Computed properties of TiIrRhCd (F-43m)

TiIrRhCd was derived from TiIrRhGa (I-4m2) by replacing Ga by Cd.

Method
Our DFT code relaxed the cell in r2SCAN, with our DFT code's soft PAW datasets, plane waves to 500 eV, Gaussian smearing of 0.1 eV. That geometry also served for RPA@r2SCAN (VASP). A copy was also relaxed with the hybrid HSE06 (our DFT code) and PBEsol (our DFT code).

Computing times, on virtual CPUs of a shared AMD EPYC server
Method | k-points | One run
r2SCAN (our DFT code) | 13×13×13 | 94 s on 1 CPU
PBEsol (our DFT code) | 13×13×13 | 27 s on 1 CPU
r2SCAN+SOC (our DFT code) | 13×13×13 | 3.3 min on 1 CPU
HSE06 (our DFT code) | 11×11×11 | 64 s on 8 CPUs
RPA@r2SCAN (VASP) | n/a | not given
PBEsol+DMFT (w2dynamics) | 16×16×16 | not given
One run is the wall time to compute the 4-atom cell from scratch, at fixed geometry with those k-points, plus any analysis of its bands, orbitals and charges, which differs between methods. The RPA's time for a cell covers about twenty starts of its program, on the primitive cell and several k-meshes, which count as one run. DMFT's k-points and times are for primitive cells, which can have fewer atoms, and one run covers its bands and all the iterations of its loop.

The RPA's numerical error is about 5 meV per atom in a crystal with a clear gap and 15 in one without, or at times three times that, so it doesn't resolve smaller differences. The Fermi velocity is from interpolated bands, which at times puts it 10 to 20% too low. HSE06 tends to make a metal's bands too wide and its moments too large, so a GGA is often nearer to measurement. The density of states is a broadened average over interpolated bands, and can be 20% or more from the value at the Fermi level itself.

Structure
The crystal is cubic (F-43m). Its primitive cell in JSON:
{"lattice_angstrom": [[-2.2151, 2.2151, 3.1326], [2.2151, -2.2151, 3.1326], [2.2151, 2.2151, -3.1326]], "species": ["Ti", "Cd", "Rh", "Ir"], "fractional": [[0.0, 0.0, 0.0], [0.5, 0.5, 0.0], [0.25, 0.75, 0.5], [0.75, 0.25, 0.5]]}

Stability
At 0 K, PBEsol finds no imaginary vibration at the zone centre.

Properties
Property | r2SCAN | HSE06 | PBEsol | RPA@r2SCAN
Formation energy (eV/atom) | −0.552 | −0.649 | −0.470 | −0.528
Volume per atom (Å³) | 15.37 | 15.23 | 15.11 | n/a
Density of states at E_F (states/eV per atom) | 0.22 | 0.11 | 0.24 | n/a
Highest phonon at Γ (cm⁻¹) | n/a | n/a | 209 | n/a
Mean Fermi velocity (10⁵ m/s) | 4.0 | n/a | 3.8 | n/a

It has no band gap in r2SCAN, and the states at the Fermi level are mainly Rh d, Ti d and Ir d. It has none in HSE06 either. Dynamical mean-field theory (PBEsol+DMFT in w2dynamics; U = 4.5 eV and J = 0.67 eV on Rh d; U = 3.7 eV and J = 0.57 eV on Ti d) describes the paramagnet at 600 K. Such results depend on U and J. The paramagnet is a Fermi liquid. It has a mass enhancement of 1.1 and no large unscreened d moment.